Relaxed structures: Sc3Al2N5

In Sc3Al2N5, every Al atom was replaced by B, Ga or In. Each began in the structure of Sc3Al2N5, and the atoms and the lattice relaxed within its symmetry.

Sc3Ga2N5 (C2/m), held on the lattice of Sc3Al2N5, relaxed in PBE (VASP):
{"group": "C2/m", "cell": {"a": 10.236, "b": 3.093, "c": 7.555, "beta": 119.64}, "sites": [["Ga", "4i", 0.1011, 0.5, 0.8983], ["N", "2a", 0, 0, 0], ["N", "4i", 0.0996, 0.5, 0.3981], ["N", "4i", 0.1995, 0, 0.8098], ["Sc", "2c", 0, 0, 0.5], ["Sc", "4i", 0.197, 0, 0.2914]]}
